Relaxed structures: TiCo2Sn

Hydrostatic pressure was applied to TiCo2Sn. The atoms and the lattice relaxed at each pressure.

TiCo2Sn (Fm-3m), spin-polarized, relaxed in PBE (VASP):
{"group": "Fm-3m", "cell": {"a": 6.087}, "sites": [["Co", "8c", 0.25, 0.25, 0.25], ["Sn", "4a", 0, 0, 0], ["Ti", "4b", 0, 0, 0.5]]}

TiCo2Sn (Fm-3m), at 1.5 GPa, spin-polarized, relaxed in PBE (VASP):
{"group": "Fm-3m", "cell": {"a": 6.069}, "sites": [["Co", "8c", 0.25, 0.25, 0.25], ["Sn", "4a", 0, 0, 0], ["Ti", "4b", 0, 0, 0.5]]}

TiCo2Sn (Fm-3m), at 3 GPa, spin-polarized, relaxed in PBE (VASP):
{"group": "Fm-3m", "cell": {"a": 6.052}, "sites": [["Co", "8c", 0.25, 0.25, 0.25], ["Sn", "4a", 0, 0, 0], ["Ti", "4b", 0, 0, 0.5]]}

TiCo2Sn (Fm-3m), at 4.5 GPa, spin-polarized, relaxed in PBE (VASP):
{"group": "Fm-3m", "cell": {"a": 6.035}, "sites": [["Co", "8c", 0.25, 0.25, 0.25], ["Sn", "4a", 0, 0, 0], ["Ti", "4b", 0, 0, 0.5]]}
